Computed properties of Hf2Zr2NbN5 (I4mm)

The starting structure is that of ZrN (Fm-3m), with 1/5 of the Zr replaced by Nb and 2/5 of the Zr replaced by Hf in one ordered arrangement.

Structure relaxed by r2SCAN in our DFT code. Relaxed separately: PBEsol (our DFT code) and the machine-learned potential MACE-MPA-0.

Computing times, on virtual CPUs of a shared Intel Xeon server
Method | k-points | One run
r2SCAN (our DFT code) | 10×10×10 | 2.4 min on 2 CPUs
r2SCAN (VASP) | 10×10×10 | not given
PBEsol (our DFT code) | 10×10×10 | 3.1 min on 1 CPU
r2SCAN+SOC (our DFT code) | 10×10×10 | 5.5 min on 2 CPUs
HSE06 (our DFT code) | 10×10×10 | 2.8 min on 16 CPUs
HSE03 (our DFT code) | 10×10×10 | 1.7 min on 16 CPUs
MACE-MPA-0 | n/a | under 1 s on 1 CPU
One run is the wall time to compute the 10-atom cell from scratch, at fixed geometry with those k-points, plus any analysis of its bands, orbitals and charges, which differs between methods.

The density of states is a broadened average over interpolated bands, and can be 20% or more from the value at the Fermi level itself.

The crystal is tetragonal (I4mm). Its primitive cell in POSCAR format:
Hf2Zr2NbN5
1.0
0 -3.1962 0
-3.1962 0 0
1.5981 -1.5981 -11.3755
N Zr Nb Hf
5 2 1 2
Direct
0.0022 0.9978 0.9956
0.3985 0.6015 0.203
0.7988 0.2012 0.4024
0.2027 0.7973 0.5946
0.5975 0.4025 0.805
0.9002 0.0998 0.1996
0.1051 0.8949 0.7899
0.6979 0.3021 0.6041
0.2976 0.7024 0.4048
0.4995 0.5005 0.001

Property | Method and value
Formation energy (eV/atom) | r2SCAN gives −1.762, PBEsol gives −1.762, MACE-MPA-0 gives −1.629
Volume per atom (Å³) | r2SCAN gives 11.62, PBEsol gives 11.39, MACE-MPA-0 gives 11.78
Bulk modulus (GPa) | PBEsol gives 284, MACE-MPA-0 gives 272
Density of states at E_F (states/eV per atom) | r2SCAN gives 0.29, PBEsol gives 0.30
Shear modulus (GPa) | PBEsol gives 165, MACE-MPA-0 gives 117

It has no band gap in r2SCAN, and the states at the Fermi level are mainly Zr d, Nb d and Hf d. It has none in HSE06 or HSE03 either.

At 0 K, PBEsol finds no imaginary vibration at the zone centre, though MACE-MPA-0 finds it unstable, with imaginary vibration in a supercell of 40 atoms (down to 40i cm⁻¹).